Trigonal AlNb3 from first principles

AlNb3 was built from TiMo3 (R-3m; itself made from Mo by substitution) by replacing Ti by Al, then replacing Mo by Nb.

How was it computed?
We optimised the atoms and lattice with plane-wave PBEsol in GPAW, keeping the symmetry. For comparison we relaxed it with the machine-learned potential MACE-MPA-0.

Computing times, on virtual CPUs of a shared server
Method | k-points | Work | Runs | Total CPU time
PBEsol (GPAW) | 13×13×13 | 6 cells of 4 atoms, relaxed | 31 | 3.1 h
MACE-MPA-0 | n/a | 6 cells of 4 atoms, relaxed, some with phonons and elastic constants | 50 | under 20 s
This crystal was computed as one of a series. A total includes any relaxation, mostly from another method's geometry, and further runs for band edges, spin states, other properties or references, whose cells and meshes can differ.

The Fermi velocity is from interpolated bands, which at times puts it 10 to 20% too low. The density of states is a broadened average over interpolated bands, and can be 20% or more from the value at the Fermi level itself.

Where are the atoms?
data_AlNb3
_symmetry_space_group_name_H-M 'R-3m'
_symmetry_Int_Tables_number 166
_cell_length_a 9.285
_cell_length_b 9.285
_cell_length_c 2.73
_cell_angle_alpha 90
_cell_angle_beta 90
_cell_angle_gamma 120
loop_
_atom_site_label
_atom_site_fract_x
_atom_site_fract_y
_atom_site_fract_z
Al1 0 0 0
Nb1 0 0.5 0

What is known of its stability?
At 0 K, MACE-MPA-0 finds a vibration that is very soft or unstable.

What does the calculation predict?
Property | PBEsol | MACE-MPA-0
Formation energy (eV/atom) | −0.133 | −0.148
Volume per atom (Å³) | 16.99 | 17.61
Bulk modulus (GPa) | n/a | 176
Density of states at E_F (states/eV per atom) | 0.83 | n/a
Mean Fermi velocity (10⁵ m/s) | 4.4 | n/a

It has no band gap in PBEsol, and the states at the Fermi level are mainly Nb d.

What has been measured?
A sample of this composition has been made, with a cell that fits Pm-3n (quoted by Flükiger, 1987).